Relaxed structures: PdAu9Ag2

One point defect at a time was put into PdAu9Ag2: Ag vacancy; Pd-on-Ag antisite; Au vacancy (site 3 of 4). The perfect cell has 24 atoms. Its lattice was held, and the atoms relaxed.

PdAu9Ag2 (P4/mmm), relaxed in r2SCAN:
{"group": "P4/mmm", "cell": {"a": 4.113, "c": 12.223}, "sites": [["Ag", "2g", 0, 0, 0.3312], ["Au", "1c", 0.5, 0.5, 0], ["Au", "2e", 0, 0.5, 0.5], ["Au", "2h", 0.5, 0.5, 0.3318], ["Au", "4i", 0, 0.5, 0.1636], ["Pd", "1a", 0, 0, 0]]}

PdAu9Ag2 (P4/mmm), relaxed in PBEsol:
{"group": "P4/mmm", "cell": {"a": 4.063, "c": 12.145}, "sites": [["Ag", "2g", 0, 0, 0.3314], ["Au", "1c", 0.5, 0.5, 0], ["Au", "2e", 0, 0.5, 0.5], ["Au", "2h", 0.5, 0.5, 0.3318], ["Au", "4i", 0, 0.5, 0.1639], ["Pd", "1a", 0, 0, 0]]}

A neutral Ag vacancy in PdAu9Ag2 (P4/mmm), 24-atom cell, relaxed in r2SCAN (doubtful: the cell, or its vacuum, may be too small for this result):
{"group": "I4mm", "cell": {"a": 5.817, "c": 24.445}, "sites": [["Ag", "2a", 0, 0, 0.3339], ["Ag", "2a", 0, 0, 0.6656], ["Ag", "2a", 0, 0, 0.8336], ["Au", "4b", 0, 0.5, 0.0012], ["Au", "4b", 0, 0.5, 0.1658], ["Au", "4b", 0, 0.5, 0.3327], ["Au", "8c", 0.2462, 0.2462, 0.2478], ["Au", "8c", 0.2462, 0.2462, 0.0839], ["Au", "8c", 0.25, 0.25, 0.9183], ["Pd", "2a", 0, 0, 0.0009], ["Pd", "2a", 0, 0, 0.5009]]}

A neutral Ag vacancy in PdAu9Ag2 (P4/mmm), 24-atom cell, relaxed in PBEsol (doubtful: the cell, or its vacuum, may be too small for this result):
{"group": "I4mm", "cell": {"a": 5.745, "c": 24.291}, "sites": [["Ag", "2a", 0, 0, 0.3337], ["Ag", "2a", 0, 0, 0.6657], ["Ag", "2a", 0, 0, 0.8337], ["Au", "4b", 0, 0.5, 0.0011], ["Au", "4b", 0, 0.5, 0.1659], ["Au", "4b", 0, 0.5, 0.3327], ["Au", "8c", 0.2467, 0.2467, 0.0839], ["Au", "8c", 0.2467, 0.2467, 0.2479], ["Au", "8c", 0.25, 0.25, 0.4182], ["Pd", "2a", 0, 0, 0.0009], ["Pd", "2a", 0, 0, 0.5008]]}

A neutral Pd-on-Ag antisite in PdAu9Ag2 (P4/mmm), 24-atom cell, relaxed in r2SCAN (doubtful: the cell, or its vacuum, may be too small for this result):
{"group": "I4mm", "cell": {"a": 5.817, "c": 24.445}, "sites": [["Ag", "2a", 0, 0, 0.3344], ["Ag", "2a", 0, 0, 0.6655], ["Ag", "2a", 0, 0, 0.8333], ["Au", "4b", 0, 0.5, 0.0003], ["Au", "4b", 0, 0.5, 0.1659], ["Au", "4b", 0, 0.5, 0.3337], ["Au", "8c", 0.2486, 0.2486, 0.0825], ["Au", "8c", 0.2486, 0.2486, 0.2492], ["Au", "8c", 0.25, 0.25, 0.4182], ["Pd", "2a", 0, 0, 0.1658], ["Pd", "2a", 0, 0, 0.5011], ["Pd", "2a", 0, 0, 0.9998]]}

A neutral Pd-on-Ag antisite in PdAu9Ag2 (P4/mmm), 24-atom cell, relaxed in PBEsol (doubtful: the cell, or its vacuum, may be too small for this result):
{"group": "I4mm", "cell": {"a": 5.745, "c": 24.291}, "sites": [["Ag", "2a", 0, 0, 0.3343], ["Ag", "2a", 0, 0, 0.6657], ["Ag", "2a", 0, 0, 0.8334], ["Au", "4b", 0, 0.5, 0.0003], ["Au", "4b", 0, 0.5, 0.166], ["Au", "4b", 0, 0.5, 0.3337], ["Au", "8c", 0.2487, 0.2487, 0.0826], ["Au", "8c", 0.2488, 0.2488, 0.2493], ["Au", "8c", 0.25, 0.25, 0.4181], ["Pd", "2a", 0, 0, 0.1658], ["Pd", "2a", 0, 0, 0.5009], ["Pd", "2a", 0, 0, 0.9999]]}

A neutral Au vacancy (site 3 of 4) in PdAu9Ag2 (P4/mmm), 24-atom cell, relaxed in r2SCAN (doubtful: the cell, or its vacuum, may be too small for this result):
{"group": "I4mm", "cell": {"a": 5.817, "c": 24.445}, "sites": [["Ag", "4b", 0, 0.5, 0.1656], ["Ag", "4b", 0, 0.5, 0.3334], ["Au", "2a", 0, 0, 0.001], ["Au", "2a", 0, 0, 0.3327], ["Au", "2a", 0, 0, 0.4999], ["Au", "2a", 0, 0, 0.666], ["Au", "2a", 0, 0, 0.8347], ["Au", "8c", 0.2469, 0.2469, 0.2483], ["Au", "8c", 0.2476, 0.2476, 0.0833], ["Au", "8c", 0.2498, 0.2498, 0.4183], ["Pd", "4b", 0, 0.5, 0.0012]]}

A neutral Au vacancy (site 3 of 4) in PdAu9Ag2 (P4/mmm), 24-atom cell, relaxed in PBEsol (doubtful: the cell, or its vacuum, may be too small for this result):
{"group": "I4mm", "cell": {"a": 5.745, "c": 24.291}, "sites": [["Ag", "4b", 0, 0.5, 0.1657], ["Ag", "4b", 0, 0.5, 0.3332], ["Au", "2a", 0, 0, 0.001], ["Au", "2a", 0, 0, 0.3328], ["Au", "2a", 0, 0, 0.5001], ["Au", "2a", 0, 0, 0.666], ["Au", "2a", 0, 0, 0.8345], ["Au", "8c", 0.2472, 0.2472, 0.2483], ["Au", "8c", 0.2477, 0.2477, 0.0835], ["Au", "8c", 0.2499, 0.2499, 0.4181], ["Pd", "4b", 0, 0.5, 0.0011]]}
